Computed properties of Mg2Cd2Te3S (Cm)

Mg2Cd2Te3S was built from MgCdS2 (Cm) by replacing 75% of the S by Te in an ordered pattern.

r2SCAN: meta-GGA DFT, gave the structure
HSE06: hybrid DFT, relaxed for itself
PBEsol: plane-wave DFT, relaxed for itself

Computing times, on virtual CPUs of a shared AMD EPYC server
Method | k-points | One run
r2SCAN | 6×6×4 | 1.9 min on 1 CPU
PBEsol | 6×6×4 | 75 s on 1 CPU
r2SCAN+D3(BJ) | 6×6×4 | 69 s on 1 CPU
r2SCAN0 | 4×4×2 | 1.8 min on 2 CPUs
HSE06 | 4×4×2 | 68 s on 2 CPUs
One run is the wall time to compute the 8-atom cell from scratch, at fixed geometry with those k-points, plus any analysis of its bands, orbitals and charges, which differs between methods. Semilocal runs correct the energies, forces and stresses of r2SCAN0 and HSE06 for a coarse k-mesh, and a single run's time leaves them out.

Spin-orbit coupling is left out of the properties listed below, though the crystal holds Te. The formation energy's elemental references include the S8 molecule. The HSE06 k-mesh is coarse, which can put its gap about 0.05 eV off.

data_Mg2Cd2Te3S
_symmetry_space_group_name_H-M 'Cm'
_symmetry_Int_Tables_number 8
_cell_length_a 14.807
_cell_length_b 4.471
_cell_length_c 7.726
_cell_angle_alpha 90
_cell_angle_beta 100.54
_cell_angle_gamma 90
loop_
_atom_site_label
_atom_site_fract_x
_atom_site_fract_y
_atom_site_fract_z
Mg1 0.9815 0 0.993
Mg2 0.2631 0 0.7819
Te1 0.072 0 0.7075
Te2 0.3135 0 0.4433
Te3 0.5587 0 0.1721
S1 0.8128 0 0.9283
Cd1 0.5079 0 0.5027
Cd2 0.7541 0 0.2275

At 0 K, r2SCAN finds no imaginary vibration at the zone centre. Its r2SCAN energy of mixing from MgCdS2 and MgCdTe2 in the Cm structure is +12 meV/atom.

Band gap (eV): r2SCAN gives 1.66, HSE06 gives 1.97, PBEsol gives 1.10
Formation energy (eV/atom): r2SCAN gives −0.908, HSE06 gives −0.897, PBEsol gives −0.703
Volume per atom (Å³): r2SCAN gives 31.42, HSE06 gives 31.45, PBEsol gives 30.76
Mean static permittivity: r2SCAN gives 8.8

In r2SCAN the gap is direct; the valence edge is mainly Te p; the conduction edge is mainly Mg s and Cd s. r2SCAN0 typically makes a semiconductor's gap 0.7 eV too wide. The hybrid r2SCAN0 in a DFT program disagrees on the band gap, giving 2.95 eV.